Relaxed structures: PtNiZn3

Films of PtNiZn3 were cut with (001), (010) or (110) faces. Each has the bulk's composition, and bare surfaces. Indices refer to the conventional cell of the ordered crystal (C2/c). The in-plane lattice was held at the bulk's, and all atoms relaxed.

PtNiZn3 (C2/c), relaxed in PBEsol:
{"group": "C2/c", "cell": {"a": 4.44, "b": 13.609, "c": 4.442, "beta": 104.92}, "sites": [["Ni", "4e", 0, 0.1472, 0.75], ["Pt", "4e", 0, 0.3502, 0.75], ["Zn", "4e", 0, 0.05, 0.25], ["Zn", "4e", 0, 0.2495, 0.25], ["Zn", "4e", 0, 0.4473, 0.25]]}

PtNiZn3 (C2/c), relaxed in r2SCAN+rVV10:
{"group": "C2/c", "cell": {"a": 4.427, "b": 13.65, "c": 4.43, "beta": 104.37}, "sites": [["Ni", "4e", 0, 0.147, 0.75], ["Pt", "4e", 0, 0.3502, 0.75], ["Zn", "4e", 0, 0.0498, 0.25], ["Zn", "4e", 0, 0.2494, 0.25], ["Zn", "4e", 0, 0.4472, 0.25]]}

The (001) surface of PtNiZn3 (C2/c), 8.6 Å film, relaxed in r2SCAN:
20
Lattice="7.2102 0.0153 0 -1.3782 4.2244 0 0 0 19.4383" pbc="T T F"
Zn 6.127 1.014 6.318
Zn 3.559 0.176 6.425
Zn -0.458 3.531 6.355
Pt 1.554 1.854 6.583
Ni 4.227 2.689 6.648
Pt 5.029 0.135 8.629
Zn 0.43 0.938 8.64
Zn 5.669 2.654 8.642
Ni 0.971 3.484 8.639
Zn 3.033 1.792 8.688
Zn 6.466 0.038 10.798
Pt 1.868 0.841 10.809
Ni 4.547 1.717 10.8
Zn -0.15 2.546 10.796
Zn 2.485 3.408 10.75
Ni 1.291 2.512 12.79
Pt 3.965 3.347 12.855
Zn 3.338 0.8 13.013
Zn 5.977 1.669 13.083
Zn -0.609 4.186 13.12

The (001) surface of PtNiZn3 (C2/c), 8.6 Å film, relaxed in PBEsol:
20
Lattice="7.1574 -0.0001 0 -1.3771 4.2211 0 0 0 19.4383" pbc="T T F"
Zn 6.078 1.032 6.338
Zn 3.524 0.196 6.431
Zn -0.469 3.558 6.37
Pt 1.532 1.878 6.592
Ni 4.172 2.698 6.658
Pt 4.987 0.135 8.63
Zn 0.42 0.945 8.645
Zn 5.62 2.649 8.645
Ni 0.96 3.489 8.643
Zn 3.002 1.792 8.693
Zn 2.465 3.389 10.745
Zn 6.424 0.015 10.793
Pt 1.858 0.825 10.808
Ni 4.508 1.692 10.795
Zn -0.153 2.532 10.793
Ni 1.295 2.483 12.78
Pt 3.935 3.303 12.847
Zn 3.32 0.764 13.008
Zn 5.936 1.623 13.068
Zn -0.611 4.149 13.101

The (001) surface of PtNiZn3 (C2/c), 8.6 Å film, relaxed in r2SCAN+rVV10:
20
Lattice="7.1753 0.0125 0 -1.3732 4.2089 0 0 0 19.4383" pbc="T T F"
Zn 6.099 1.008 6.327
Zn 3.544 0.175 6.427
Zn -0.458 3.518 6.364
Pt 1.548 1.847 6.591
Ni 4.203 2.676 6.655
Pt 5.003 0.135 8.631
Zn 0.425 0.936 8.644
Zn 5.643 2.645 8.645
Ni 0.966 3.473 8.641
Zn 3.017 1.786 8.693
Zn 2.473 3.393 10.745
Zn 6.438 0.034 10.794
Pt 1.86 0.835 10.807
Ni 4.523 1.706 10.797
Zn -0.153 2.533 10.793
Ni 1.287 2.502 12.783
Pt 3.942 3.331 12.847
Zn 3.319 0.795 13.011
Zn 5.948 1.66 13.074
Zn -0.609 4.171 13.112

The (010) surface of PtNiZn3 (C2/c), 13.6 Å film, relaxed in r2SCAN:
20
Lattice="4.4451 0.0234 0 -1.121 4.2999 0 0 0 25.2476" pbc="T T F"
Zn 1.111 0.006 6.564
Zn 2.773 2.168 6.566
Ni 3.334 0.018 7.786
Pt 0.551 2.156 7.78
Zn 1.111 0.006 9.214
Zn 2.773 2.168 9.223
Pt 3.334 0.018 10.573
Ni 0.551 2.156 10.592
Zn 1.111 0.006 11.904
Zn 2.773 2.168 11.944
Zn 3.334 0.018 13.344
Zn 0.551 2.156 13.304
Pt 1.111 0.006 14.675
Ni 2.773 2.168 14.655
Zn 3.334 0.018 16.034
Zn 0.551 2.156 16.024
Ni 1.111 0.006 17.462
Pt 2.773 2.168 17.468
Zn 3.334 0.018 18.683
Zn 0.551 2.156 18.682

The (010) surface of PtNiZn3 (C2/c), 13.6 Å film, relaxed in PBEsol:
20
Lattice="4.442 0 0 -1.1428 4.2904 0 0 0 25.2476" pbc="T T F"
Zn 1.11 0 6.609
Zn 2.76 2.145 6.61
Ni 3.331 0 7.83
Pt 0.539 2.145 7.82
Zn 1.11 0 9.241
Zn 2.76 2.145 9.249
Pt 3.331 0 10.587
Ni 0.539 2.145 10.604
Zn 1.11 0 11.912
Zn 2.76 2.145 11.951
Zn 3.331 0 13.336
Zn 0.539 2.145 13.297
Ni 2.76 2.145 14.644
Pt 1.11 0 14.66
Zn 3.331 0 16.007
Zn 0.539 2.145 15.999
Ni 1.11 0 17.418
Pt 2.76 2.145 17.427
Zn 3.331 0 18.639
Zn 0.539 2.145 18.638

The (010) surface of PtNiZn3 (C2/c), 13.6 Å film, relaxed in r2SCAN+rVV10:
20
Lattice="4.4295 0.0212 0 -1.1192 4.2835 0 0 0 25.2476" pbc="T T F"
Zn 1.107 0.005 6.585
Zn 2.763 2.158 6.586
Ni 3.322 0.016 7.809
Pt 0.548 2.147 7.806
Zn 1.107 0.005 9.229
Zn 2.763 2.158 9.239
Pt 3.322 0.016 10.582
Ni 0.548 2.147 10.601
Zn 1.107 0.005 11.91
Zn 2.763 2.158 11.95
Zn 3.322 0.016 13.338
Zn 0.548 2.147 13.298
Ni 2.763 2.158 14.646
Pt 1.107 0.005 14.665
Zn 3.322 0.016 16.018
Zn 0.548 2.147 16.009
Ni 1.107 0.005 17.439
Pt 2.763 2.158 17.442
Zn 3.322 0.016 18.663
Zn 0.548 2.147 18.662

The (110) surface of PtNiZn3 (C2/c), 8.2 Å film, relaxed in r2SCAN:
20
Lattice="4.4451 0.0071 0 -0.5605 7.1884 0 0 0 20.7519" pbc="T T F"
Zn 2.232 6.793 6.558
Pt -0.002 5.679 7.083
Zn 2.209 4.322 7.267
Zn 2.205 1.902 7.935
Ni -0.061 3.193 7.923
Zn -0.026 0.695 8.336
Ni 1.607 6.606 8.905
Zn 3.8 5.223 9.461
Pt 1.638 3.853 9.816
Zn 3.846 2.611 10.261
Zn 1.619 1.298 10.491
Pt 3.827 0.055 10.936
Zn 1.105 5.873 11.291
Ni 3.297 4.49 11.847
Zn 1.046 3.206 12.416
Ni 1.081 0.709 12.829
Zn 3.26 2.006 12.817
Zn 2.696 6.775 13.485
Pt 0.462 5.411 13.669
Zn 2.672 4.303 14.194

The (110) surface of PtNiZn3 (C2/c), 8.2 Å film, relaxed in PBEsol:
20
Lattice="4.442 0 0 -0.5714 7.1346 0 0 0 20.7519" pbc="T T F"
Zn 2.245 6.758 6.565
Pt 0.011 5.646 7.09
Zn 2.218 4.298 7.274
Ni -0.056 3.177 7.923
Zn 2.21 1.884 7.952
Zn -0.016 0.689 8.361
Ni 1.612 6.544 8.915
Zn 3.799 5.177 9.458
Pt 1.634 3.825 9.81
Zn 3.839 2.584 10.255
Zn 1.616 1.286 10.497
Pt 3.821 0.045 10.942
Zn 1.085 5.827 11.293
Ni 3.272 4.46 11.837
Zn 1.029 3.181 12.391
Ni 1.07 0.693 12.828
Zn 3.245 1.985 12.8
Zn 2.666 6.707 13.477
Pt 0.431 5.358 13.661
Zn 2.639 4.247 14.187

The (110) surface of PtNiZn3 (C2/c), 8.2 Å film, relaxed in r2SCAN+rVV10:
20
Lattice="4.4295 0.0064 0 -0.5596 7.1535 0 0 0 20.7519" pbc="T T F"
Zn 2.221 6.781 6.565
Pt -0.006 5.66 7.09
Zn 2.196 4.307 7.264
Zn 2.189 1.893 7.942
Ni -0.069 3.182 7.925
Zn -0.031 0.693 8.359
Ni 1.604 6.568 8.912
Zn 3.788 5.2 9.462
Pt 1.632 3.836 9.808
Zn 3.831 2.597 10.26
Zn 1.614 1.291 10.492
Pt 3.814 0.052 10.944
Zn 1.098 5.842 11.29
Ni 3.282 4.474 11.839
Zn 1.047 3.189 12.393
Ni 1.085 0.701 12.827
Zn 3.257 1.995 12.81
Zn 2.69 6.735 13.488
Pt 0.463 5.375 13.661
Zn 2.665 4.261 14.187
